Relaxed structures: Ge3Si5

In Ge3Si5, every Si atom was replaced by Sn or Pb. Each began in the structure of Ge3Si5, and the atoms and the lattice relaxed within its symmetry.

Ge3Si5 (Fmm2), relaxed in r2SCAN (VASP):
{"group": "Fmm2", "cell": {"a": 7.802, "b": 7.807, "c": 11.035}, "sites": [["Ge", "4a", 0, 0, 0.3777], ["Ge", "8d", 0.2461, 0, 0.7485], ["Si", "4a", 0, 0, 0.8777], ["Si", "8b", 0.25, 0.25, 0.1224], ["Si", "8c", 0, 0.2463, 0.0013]]}

Ge3Si5 (Fmm2), relaxed in PBEsol (Quantum ESPRESSO):
{"group": "Fmm2", "cell": {"a": 7.794, "b": 7.798, "c": 11.023}, "sites": [["Ge", "4a", 0, 0, 0.3778], ["Ge", "8d", 0.246, 0, 0.7485], ["Si", "4a", 0, 0, 0.8777], ["Si", "8b", 0.25, 0.25, 0.1224], ["Si", "8c", 0, 0.2463, 0.0013]]}

Ge3Sn5 (Fmm2), relaxed in r2SCAN (VASP):
{"group": "Fmm2", "cell": {"a": 8.803, "b": 8.825, "c": 12.509}, "sites": [["Ge", "4a", 0, 0, 0.3663], ["Ge", "8d", 0.2379, 0, 0.2541], ["Sn", "4a", 0, 0, 0.8677], ["Sn", "8b", 0.25, 0.25, 0.1334], ["Sn", "8c", 0, 0.2375, 0.4955]]}

Ge3Sn5 (Fmm2), relaxed in PBEsol (Quantum ESPRESSO):
{"group": "Fmm2", "cell": {"a": 8.78, "b": 8.813, "c": 12.48}, "sites": [["Ge", "4a", 0, 0, 0.3662], ["Ge", "8d", 0.238, 0, 0.2541], ["Sn", "4a", 0, 0, 0.8677], ["Sn", "8b", 0.25, 0.25, 0.1336], ["Sn", "8c", 0, 0.2375, 0.4954]]}

Ge3Pb5 (Fmm2), unstable to distortion according to a learned potential, relaxed in PBEsol (Quantum ESPRESSO):
{"group": "Fmm2", "cell": {"a": 8.792, "b": 9.201, "c": 13.369}, "sites": [["Ge", "4a", 0, 0, 0.3618], ["Ge", "8d", 0.2336, 0, 0.2549], ["Pb", "4a", 0, 0, 0.8676], ["Pb", "8b", 0.25, 0.25, 0.1401], ["Pb", "8c", 0, 0.2308, 0.4903]]}
